Relaxed structures: Sn3SiO8

Biaxial strain was applied to Sn3SiO8 in the (001) plane. Positive strain is tensile. Indices refer to the conventional cell of the ordered crystal (Immm). On the tetragonal axes of the simpler crystal in which Si and Sn aren't told apart, (001) is of the type {110}. The atoms and the rest of the lattice relaxed, so that the only stress is the imposed one.

Sn3SiO8 (Immm), +0.75% biaxial strain in the (001) plane, relaxed in PBEsol (VASP):
{"group": "Immm", "cell": {"a": 6.214, "b": 6.55, "c": 6.606}, "sites": [["O", "4g", 0, 0.2082, 0], ["O", "4h", 0, 0.3019, 0.5], ["O", "8m", 0.2202, 0.5, 0.182], ["Si", "2d", 0, 0.5, 0], ["Sn", "2c", 0, 0, 0.5], ["Sn", "4e", 0.25, 0, 0]]}

Sn3SiO8 (Immm), +1.5% biaxial strain in the (001) plane, relaxed in PBEsol (VASP):
{"group": "Immm", "cell": {"a": 6.261, "b": 6.527, "c": 6.656}, "sites": [["O", "4g", 0, 0.2082, 0], ["O", "4h", 0, 0.3027, 0.5], ["O", "8m", 0.2205, 0.5, 0.1816], ["Si", "2d", 0, 0.5, 0], ["Sn", "2c", 0, 0, 0.5], ["Sn", "4e", 0.2499, 0, 0]]}

Sn3SiO8 (Immm), +2.25% biaxial strain in the (001) plane, relaxed in PBEsol (VASP):
{"group": "Immm", "cell": {"a": 6.307, "b": 6.505, "c": 6.705}, "sites": [["O", "4g", 0, 0.2081, 0], ["O", "4h", 0, 0.3035, 0.5], ["O", "8m", 0.2208, 0.5, 0.1813], ["Si", "2d", 0, 0.5, 0], ["Sn", "2c", 0, 0, 0.5], ["Sn", "4e", 0.2498, 0, 0]]}

Sn3SiO8 (Immm), +2.25% biaxial strain in the (001) plane, other dimensions held, relaxed in PBEsol (VASP):
{"group": "Immm", "cell": {"a": 6.307, "b": 6.574, "c": 6.705}, "sites": [["O", "4g", 0, 0.2071, 0], ["O", "4h", 0, 0.3029, 0.5], ["O", "8m", 0.2203, 0.5, 0.1809], ["Si", "2d", 0, 0.5, 0], ["Sn", "2c", 0, 0, 0.5], ["Sn", "4e", 0.2498, 0.5, 0.5]]}
